Computed properties of SbAlPAs (Pm)

SbAlPAs was derived from InAlPAs (Pm; itself made from InP by substitution) by replacing In by Sb.

Structure relaxed by PBE in our DFT code. Relaxed separately: the machine-learned potential PET-MAD-S 1.6 and PBEsol (VASP).

Computing times, on virtual CPUs of a shared Intel Xeon (Granite Rapids) server
Method | k-points | One run
PBE (our DFT code) | 4×6×4 | 77 s on 1 CPU
PBEsol (VASP) | 4×6×4 | not given
HSEsol (VASP) | 2×4×2 | not given
PET-MAD-S 1.6 | n/a | under 1 s on 1 CPU
One run is the wall time to compute the 8-atom cell from scratch, at fixed geometry with those k-points, plus any analysis of its bands, orbitals and charges, which differs between methods.

The cell's proportions changed by 25% as it relaxed. A machine-learned potential finds that this structure, once disturbed, distorts and gains at least 62 meV per atom. The formation energy's elemental references include orthorhombic P.

Property | Method and value
Formation energy (eV/atom) | PBE gives −0.053, PET-MAD-S 1.6 gives −0.079, PBEsol gives −0.007
Volume per atom (Å³) | PBE gives 26.02, PET-MAD-S 1.6 gives 25.39, PBEsol gives 24.74
Highest TO phonon at Γ (cm⁻¹) | PBE gives 425, PET-MAD-S 1.6 gives 434

It has no band gap in PBE.

At 0 K, PET-MAD-S 1.6 finds it unstable against strain.

The crystal is monoclinic (Pm). Its primitive cell in POSCAR format:
SbAlPAs
1.0
6.2197 0 -0.0151
0 4.0743 0
-0.0127 0 8.2133
Al P As Sb
2 2 2 2
Direct
0.4897 0 0.3186
0.0195 0.5 0.1734
0.0993 0.5 0.8783
0.1159 0 0.3059
0.5983 0 0.6213
0.6258 0.5 0.1924
0.518 0.5 0.8515
0.0336 0 0.6586